Relaxed structures: Pt3In

The crystal structure of Pt3In was changed from Pm-3m to P63/mmc or Cmmm. The composition was held, and the atoms and the lattice relaxed within each structure's symmetry.

Pt3In (Pm-3m), relaxed in BEEF-vdW (VASP):
{"group": "Pm-3m", "cell": {"a": 4.076}, "sites": [["In", "1a", 0, 0, 0], ["Pt", "3c", 0, 0.5, 0.5]]}

Pt3In (P63/mmc), relaxed in LDA (VASP):
{"group": "P6_3/mmc", "cell": {"a": 5.645, "c": 4.568}, "sites": [["In", "2c", "1/3", "2/3", 0.25], ["Pt", "6h", 0.1638, 0.3277, 0.75]]}

Pt3In (P63/mmc), relaxed in BEEF-vdW (VASP):
{"group": "P6_3/mmc", "cell": {"a": 5.795, "c": 4.682}, "sites": [["In", "2c", "1/3", "2/3", 0.25], ["Pt", "6h", 0.1639, 0.3278, 0.75]]}

Pt3In (P63/mmc), relaxed in r2SCAN+SOC (our DFT code):
{"group": "P6_3/mmc", "cell": {"a": 5.7, "c": 4.618}, "sites": [["In", "2c", "1/3", "2/3", 0.25], ["Pt", "6h", 0.1639, 0.3278, 0.75]]}

Pt3In (Cmmm), relaxed in PBEsol (our DFT code):
{"group": "Cmmm", "cell": {"a": 5.648, "b": 7.579, "c": 2.995}, "sites": [["In", "2b", 0, 0.5, 0], ["Pt", "2a", 0, 0, 0], ["Pt", "4f", 0.25, 0.25, 0.5]]}

Pt3In (Cmmm), relaxed in LDA (VASP):
{"group": "Cmmm", "cell": {"a": 5.621, "b": 7.554, "c": 2.974}, "sites": [["In", "2b", 0, 0.5, 0], ["Pt", "2a", 0, 0, 0], ["Pt", "4f", 0.25, 0.25, 0.5]]}

Pt3In (Cmmm), relaxed in BEEF-vdW (VASP):
{"group": "Cmmm", "cell": {"a": 5.775, "b": 7.63, "c": 3.101}, "sites": [["In", "2b", 0, 0.5, 0], ["Pt", "2a", 0, 0, 0], ["Pt", "4f", 0.25, 0.25, 0.5]]}
